Relaxed structures: Ti3Al

A uniaxial stress strained Ti3Al along [0001]. Positive strain is tensile. The atoms and the rest of the lattice relaxed, so that the only stress is the imposed one.

Ti3Al (P63/mmc), relaxed in WC (SIESTA):
{"group": "P6_3/mmc", "cell": {"a": 5.699, "c": 4.609}, "sites": [["Al", "2c", "1/3", "2/3", 0.25], ["Ti", "6h", 0.1695, 0.339, 0.75]]}

Ti3Al (P63/mmc), -0.5% uniaxial strain along [0001], relaxed in r2SCAN (VASP):
{"group": "P6_3/mmc", "cell": {"a": 5.759, "c": 4.602}, "sites": [["Al", "2c", "1/3", "2/3", 0.25], ["Ti", "6h", 0.1703, 0.3405, 0.75]]}

Ti3Al (P63/mmc), -0.5% uniaxial strain along [0001], relaxed in PBEsol (GPAW):
{"group": "P6_3/mmc", "cell": {"a": 5.698, "c": 4.58}, "sites": [["Al", "2c", "1/3", "2/3", 0.25], ["Ti", "6h", 0.1697, 0.3393, 0.75]]}

Ti3Al (P63/mmc), -0.5% uniaxial strain along [0001], relaxed in r2SCAN+rVV10 (VASP):
{"group": "P6_3/mmc", "cell": {"a": 5.747, "c": 4.59}, "sites": [["Al", "2c", "1/3", "2/3", 0.25], ["Ti", "6h", 0.1701, 0.3402, 0.75]]}

Ti3Al (P63/mmc), -0.5% uniaxial strain along [0001], relaxed in WC (SIESTA):
{"group": "P6_3/mmc", "cell": {"a": 5.707, "c": 4.585}, "sites": [["Al", "2c", "1/3", "2/3", 0.25], ["Ti", "6h", 0.1695, 0.3389, 0.75]]}

Ti3Al (P63/mmc), +0.5% uniaxial strain along [0001], relaxed in r2SCAN (VASP):
{"group": "P6_3/mmc", "cell": {"a": 5.745, "c": 4.649}, "sites": [["Al", "2c", "1/3", "2/3", 0.25], ["Ti", "6h", 0.1703, 0.3405, 0.75]]}

Ti3Al (P63/mmc), +0.5% uniaxial strain along [0001], relaxed in PBEsol (GPAW):
{"group": "P6_3/mmc", "cell": {"a": 5.681, "c": 4.626}, "sites": [["Al", "2c", "1/3", "2/3", 0.25], ["Ti", "6h", 0.1698, 0.3396, 0.75]]}

Ti3Al (P63/mmc), +0.5% uniaxial strain along [0001], relaxed in r2SCAN+rVV10 (VASP):
{"group": "P6_3/mmc", "cell": {"a": 5.732, "c": 4.636}, "sites": [["Al", "2c", "1/3", "2/3", 0.25], ["Ti", "6h", 0.1701, 0.3402, 0.75]]}

Ti3Al (P63/mmc), +0.5% uniaxial strain along [0001], relaxed in WC (SIESTA):
{"group": "P6_3/mmc", "cell": {"a": 5.692, "c": 4.632}, "sites": [["Al", "2c", "1/3", "2/3", 0.25], ["Ti", "6h", 0.1696, 0.3391, 0.75]]}

Ti3Al (P63/mmc), +1% uniaxial strain along [0001], relaxed in r2SCAN (VASP):
{"group": "P6_3/mmc", "cell": {"a": 5.737, "c": 4.672}, "sites": [["Al", "2c", "1/3", "2/3", 0.25], ["Ti", "6h", 0.1703, 0.3406, 0.75]]}

Ti3Al (P63/mmc), +1% uniaxial strain along [0001], relaxed in PBEsol (GPAW):
{"group": "P6_3/mmc", "cell": {"a": 5.674, "c": 4.649}, "sites": [["Al", "2c", "1/3", "2/3", 0.25], ["Ti", "6h", 0.1698, 0.3397, 0.75]]}

Ti3Al (P63/mmc), +1% uniaxial strain along [0001], relaxed in LDA (Quantum ESPRESSO):
{"group": "P6_3/mmc", "cell": {"a": 5.603, "c": 4.613}, "sites": [["Al", "2c", "1/3", "2/3", 0.25], ["Ti", "6h", 0.1699, 0.3397, 0.75]]}

Ti3Al (P63/mmc), +1% uniaxial strain along [0001], relaxed in r2SCAN+rVV10 (VASP):
{"group": "P6_3/mmc", "cell": {"a": 5.725, "c": 4.66}, "sites": [["Al", "2c", "1/3", "2/3", 0.25], ["Ti", "6h", 0.1701, 0.3402, 0.75]]}

Ti3Al (P63/mmc), +1% uniaxial strain along [0001], relaxed in WC (SIESTA):
{"group": "P6_3/mmc", "cell": {"a": 5.685, "c": 4.655}, "sites": [["Al", "2c", "1/3", "2/3", 0.25], ["Ti", "6h", 0.1696, 0.3392, 0.75]]}

Ti3Al (P63/mmc), +1% uniaxial strain along [0001], other dimensions held, relaxed in r2SCAN (VASP):
{"group": "P6_3/mmc", "cell": {"a": 5.753, "c": 4.672}, "sites": [["Al", "2c", "1/3", "2/3", 0.25], ["Ti", "6h", 0.1703, 0.3406, 0.75]]}

Ti3Al (P63/mmc), +1% uniaxial strain along [0001], other dimensions held, relaxed in PBEsol (GPAW):
{"group": "P6_3/mmc", "cell": {"a": 5.69, "c": 4.649}, "sites": [["Al", "2c", "1/3", "2/3", 0.25], ["Ti", "6h", 0.1698, 0.3396, 0.75]]}

Ti3Al (P63/mmc), +1% uniaxial strain along [0001], other dimensions held, relaxed in r2SCAN+rVV10 (VASP):
{"group": "P6_3/mmc", "cell": {"a": 5.739, "c": 4.66}, "sites": [["Al", "2c", "1/3", "2/3", 0.25], ["Ti", "6h", 0.1701, 0.3402, 0.75]]}

Ti3Al (P63/mmc), +1% uniaxial strain along [0001], other dimensions held, relaxed in WC (SIESTA):
{"group": "P6_3/mmc", "cell": {"a": 5.699, "c": 4.655}, "sites": [["Al", "2c", "1/3", "2/3", 0.25], ["Ti", "6h", 0.1696, 0.3392, 0.75]]}
